Relaxed structures: Ga2Al3N3P2

In Ga2Al3N3P2, one P atom in 8 (next to 1 Al and 3 Ga) was replaced by Si, S or Ge. All runs used one cell of 40 atoms, in which the atoms and the lattice relaxed.

Ga2Al3N3P2 (R3m), relaxed in r2SCAN+SOC:
{"group": "R3m", "cell": {"a": 3.4, "c": 42.592}, "sites": [["Al", "3a", 0, 0, 0.1901], ["Al", "3a", 0, 0, 0.4089], ["Al", "3a", 0, 0, 0.7995], ["Ga", "3a", 0, 0, 0.603], ["Ga", "3a", 0, 0, 0.9958], ["N", "3a", 0, 0, 0.1455], ["N", "3a", 0, 0, 0.7551], ["N", "3a", 0, 0, 0.9501], ["P", "3a", 0, 0, 0.3538], ["P", "3a", 0, 0, 0.5482]]}

Si substituting for P (next to 1 Al and 3 Ga) in Ga2Al3N3P2 (R3m), 1 in 8, relaxed in r2SCAN:
{"group": "R3m", "cell": {"a": 6.766, "c": 43.013}, "sites": [["Al", "3a", 0, 0, 0.2995], ["Al", "3a", 0, 0, 0.6905], ["Al", "3a", 0, 0, 0.9105], ["Al", "9b", 0.0018, 0.5009, 0.3], ["Al", "9b", 0.167, 0.334, 0.2427], ["Al", "9b", 0.1676, 0.3351, 0.0231], ["Ga", "3a", 0, 0, 0.1016], ["Ga", "3a", 0, 0, 0.496], ["Ga", "9b", 0.0012, 0.5006, 0.1027], ["Ga", "9b", 0.0016, 0.5008, 0.4941], ["N", "3a", 0, 0, 0.2553], ["N", "3a", 0, 0, 0.4506], ["N", "3a", 0, 0, 0.6464], ["N", "9b", 0.0034, 0.5017, 0.256], ["N", "9b", 0.1672, 0.3344, 0.9789], ["N", "9b", 0.1682, 0.3364, 0.7824], ["P", "3a", 0, 0, 0.0473], ["P", "9b", 0.0012, 0.5006, 0.0484], ["P", "9b", 0.0029, 0.5015, 0.854], ["Si", "3a", 0, 0, 0.8551]]}

Si substituting for P (next to 1 Al and 3 Ga) in Ga2Al3N3P2 (R3m), 1 in 8, relaxed in PBEsol:
{"group": "R3m", "cell": {"a": 6.726, "c": 43.267}, "sites": [["Al", "3a", 0, 0, 0.19], ["Al", "3a", 0, 0, 0.4111], ["Al", "3a", 0, 0, 0.7994], ["Al", "9b", 0.0016, 0.5008, 0.8], ["Al", "9b", 0.1669, 0.3339, 0.7431], ["Al", "9b", 0.1679, 0.3359, 0.5225], ["Ga", "3a", 0, 0, 0.6015], ["Ga", "3a", 0, 0, 0.9958], ["Ga", "9b", 0.001, 0.5005, 0.9937], ["Ga", "9b", 0.0015, 0.5007, 0.6029], ["N", "3a", 0, 0, 0.1461], ["N", "3a", 0, 0, 0.7553], ["N", "3a", 0, 0, 0.9506], ["N", "9b", 0.0033, 0.5016, 0.756], ["N", "9b", 0.1672, 0.3344, 0.4786], ["N", "9b", 0.1682, 0.3365, 0.2824], ["P", "3a", 0, 0, 0.5474], ["P", "9b", 0.0013, 0.5006, 0.5488], ["P", "9b", 0.0031, 0.5016, 0.3544], ["Si", "3a", 0, 0, 0.3556]]}

Si substituting for P (next to 1 Al and 3 Ga) in Ga2Al3N3P2 (R3m), 1 in 8, relaxed in r2SCAN+SOC:
{"group": "R3m", "cell": {"a": 6.766, "c": 43.013}, "sites": [["Al", "3a", 0, 0, 0.1905], ["Al", "3a", 0, 0, 0.4105], ["Al", "3a", 0, 0, 0.7995], ["Al", "9b", 0.0018, 0.5009, 0.8], ["Al", "9b", 0.167, 0.334, 0.7427], ["Al", "9b", 0.1675, 0.3351, 0.5231], ["Ga", "3a", 0, 0, 0.6016], ["Ga", "3a", 0, 0, 0.996], ["Ga", "9b", 0.0012, 0.5006, 0.6027], ["Ga", "9b", 0.0016, 0.5008, 0.9941], ["N", "3a", 0, 0, 0.1464], ["N", "3a", 0, 0, 0.7553], ["N", "3a", 0, 0, 0.9505], ["N", "9b", 0.0035, 0.5017, 0.756], ["N", "9b", 0.1672, 0.3344, 0.479], ["N", "9b", 0.1682, 0.3364, 0.2824], ["P", "3a", 0, 0, 0.5473], ["P", "9b", 0.0011, 0.5006, 0.5484], ["P", "9b", 0.0029, 0.5014, 0.354], ["Si", "3a", 0, 0, 0.3551]]}

S substituting for P (next to 1 Al and 3 Ga) in Ga2Al3N3P2 (R3m), 1 in 8, relaxed in r2SCAN:
{"group": "R3m", "cell": {"a": 6.793, "c": 42.604}, "sites": [["Al", "3a", 0, 0, 0.2998], ["Al", "3a", 0, 0, 0.6896], ["Al", "3a", 0, 0, 0.9103], ["Al", "9b", 0, 0.5, 0.69], ["Al", "9b", 0.0009, 0.5005, 0.9095], ["Al", "9b", 0.1671, 0.3342, 0.633], ["Ga", "3a", 0, 0, 0.1029], ["Ga", "3a", 0, 0, 0.4947], ["Ga", "9b", 0.1667, 0.3334, 0.4359], ["Ga", "9b", 0.1722, 0.3445, 0.8288], ["N", "3a", 0, 0, 0.2551], ["N", "3a", 0, 0, 0.4496], ["N", "3a", 0, 0, 0.6449], ["N", "9b", 0.0005, 0.5002, 0.6453], ["N", "9b", 0.0028, 0.5014, 0.4505], ["N", "9b", 0.168, 0.336, 0.5881], ["P", "3a", 0, 0, 0.0483], ["P", "9b", 0.1671, 0.3341, 0.3813], ["P", "9b", 0.1692, 0.3385, 0.1876], ["S", "3a", 0, 0, 0.8545]]}

S substituting for P (next to 1 Al and 3 Ga) in Ga2Al3N3P2 (R3m), 1 in 8, relaxed in PBEsol:
{"group": "R3m", "cell": {"a": 6.771, "c": 42.683}, "sites": [["Al", "3a", 0, 0, 0.1892], ["Al", "3a", 0, 0, 0.4105], ["Al", "3a", 0, 0, 0.7998], ["Al", "9b", 0.0003, 0.5002, 0.1896], ["Al", "9b", 0.0008, 0.5004, 0.4097], ["Al", "9b", 0.1671, 0.3342, 0.1329], ["Ga", "3a", 0, 0, 0.6032], ["Ga", "3a", 0, 0, 0.9945], ["Ga", "9b", 0.1668, 0.3337, 0.9361], ["Ga", "9b", 0.1722, 0.3445, 0.3289], ["N", "3a", 0, 0, 0.1446], ["N", "3a", 0, 0, 0.755], ["N", "3a", 0, 0, 0.9494], ["N", "9b", 0.0005, 0.5003, 0.1451], ["N", "9b", 0.0027, 0.5014, 0.9505], ["N", "9b", 0.1679, 0.3357, 0.088], ["P", "3a", 0, 0, 0.5487], ["P", "9b", 0.1672, 0.3343, 0.8816], ["P", "9b", 0.1697, 0.3393, 0.6878], ["S", "3a", 0, 0, 0.3547]]}

S substituting for P (next to 1 Al and 3 Ga) in Ga2Al3N3P2 (R3m), 1 in 8, relaxed in r2SCAN+SOC:
{"group": "R3m", "cell": {"a": 6.793, "c": 42.603}, "sites": [["Al", "3a", 0, 0, 0.2998], ["Al", "3a", 0, 0, 0.6896], ["Al", "3a", 0, 0, 0.9103], ["Al", "9b", 0.0001, 0.5, 0.69], ["Al", "9b", 0.001, 0.5005, 0.9095], ["Al", "9b", 0.1671, 0.3341, 0.633], ["Ga", "3a", 0, 0, 0.1029], ["Ga", "3a", 0, 0, 0.4947], ["Ga", "9b", 0.1667, 0.3334, 0.4359], ["Ga", "9b", 0.1722, 0.3444, 0.8288], ["N", "3a", 0, 0, 0.2551], ["N", "3a", 0, 0, 0.4496], ["N", "3a", 0, 0, 0.6449], ["N", "9b", 0.0005, 0.5002, 0.6453], ["N", "9b", 0.0028, 0.5014, 0.4505], ["N", "9b", 0.168, 0.3359, 0.5881], ["P", "3a", 0, 0, 0.0483], ["P", "9b", 0.1671, 0.3341, 0.3813], ["P", "9b", 0.1692, 0.3384, 0.1876], ["S", "3a", 0, 0, 0.8545]]}

Ge substituting for P (next to 1 Al and 3 Ga) in Ga2Al3N3P2 (R3m), 1 in 8, relaxed in r2SCAN:
{"group": "R3m", "cell": {"a": 6.772, "c": 43.052}, "sites": [["Al", "3a", 0, 0, 0.0889], ["Al", "3a", 0, 0, 0.3094], ["Al", "3a", 0, 0, 0.7005], ["Al", "9b", 0.0006, 0.5003, 0.0905], ["Al", "9b", 0.0023, 0.5011, 0.3103], ["Al", "9b", 0.1677, 0.3354, 0.0332], ["Ga", "3a", 0, 0, 0.5042], ["Ga", "3a", 0, 0, 0.8988], ["Ga", "9b", 0.0022, 0.5011, 0.5061], ["Ga", "9b", 0.1673, 0.3347, 0.2307], ["Ge", "3a", 0, 0, 0.1443], ["N", "3a", 0, 0, 0.3535], ["N", "3a", 0, 0, 0.5496], ["N", "3a", 0, 0, 0.7447], ["N", "9b", 0.0013, 0.5006, 0.3544], ["N", "9b", 0.0032, 0.5016, 0.551], ["N", "9b", 0.1684, 0.3369, 0.0772], ["P", "3a", 0, 0, 0.953], ["P", "9b", 0.1672, 0.3345, 0.285], ["P", "9b", 0.1677, 0.3354, 0.4794]]}

Ge substituting for P (next to 1 Al and 3 Ga) in Ga2Al3N3P2 (R3m), 1 in 8, relaxed in PBEsol:
{"group": "R3m", "cell": {"a": 6.73, "c": 43.31}, "sites": [["Al", "3a", 0, 0, 0.1901], ["Al", "3a", 0, 0, 0.4119], ["Al", "3a", 0, 0, 0.7995], ["Al", "9b", 0.0018, 0.5009, 0.8002], ["Al", "9b", 0.167, 0.3339, 0.7432], ["Al", "9b", 0.1684, 0.3368, 0.5225], ["Ga", "3a", 0, 0, 0.601], ["Ga", "3a", 0, 0, 0.9955], ["Ga", "9b", 0.0015, 0.5008, 0.6027], ["Ga", "9b", 0.1685, 0.337, 0.3267], ["Ge", "3a", 0, 0, 0.3563], ["N", "3a", 0, 0, 0.1462], ["N", "3a", 0, 0, 0.7553], ["N", "3a", 0, 0, 0.9505], ["N", "9b", 0.0035, 0.5017, 0.7562], ["N", "9b", 0.1673, 0.3346, 0.4786], ["N", "9b", 0.1683, 0.3367, 0.2822], ["P", "3a", 0, 0, 0.5471], ["P", "9b", 0.0012, 0.5006, 0.5487], ["P", "9b", 0.0019, 0.501, 0.3544]]}

Ge substituting for P (next to 1 Al and 3 Ga) in Ga2Al3N3P2 (R3m), 1 in 8, relaxed in r2SCAN+SOC:
{"group": "R3m", "cell": {"a": 6.771, "c": 43.051}, "sites": [["Al", "3a", 0, 0, 0.2995], ["Al", "3a", 0, 0, 0.6906], ["Al", "3a", 0, 0, 0.9112], ["Al", "9b", 0.0021, 0.5011, 0.3001], ["Al", "9b", 0.167, 0.3339, 0.2428], ["Al", "9b", 0.1678, 0.3355, 0.0231], ["Ga", "3a", 0, 0, 0.1012], ["Ga", "3a", 0, 0, 0.4958], ["Ga", "9b", 0.0013, 0.5007, 0.1026], ["Ga", "9b", 0.1678, 0.3355, 0.8272], ["Ge", "3a", 0, 0, 0.8558], ["N", "3a", 0, 0, 0.2553], ["N", "3a", 0, 0, 0.4505], ["N", "3a", 0, 0, 0.6465], ["N", "9b", 0.0035, 0.5018, 0.2561], ["N", "9b", 0.1673, 0.3345, 0.9789], ["N", "9b", 0.1683, 0.3365, 0.7823], ["P", "3a", 0, 0, 0.0471], ["P", "9b", 0.0012, 0.5006, 0.0484], ["P", "9b", 0.002, 0.501, 0.854]]}
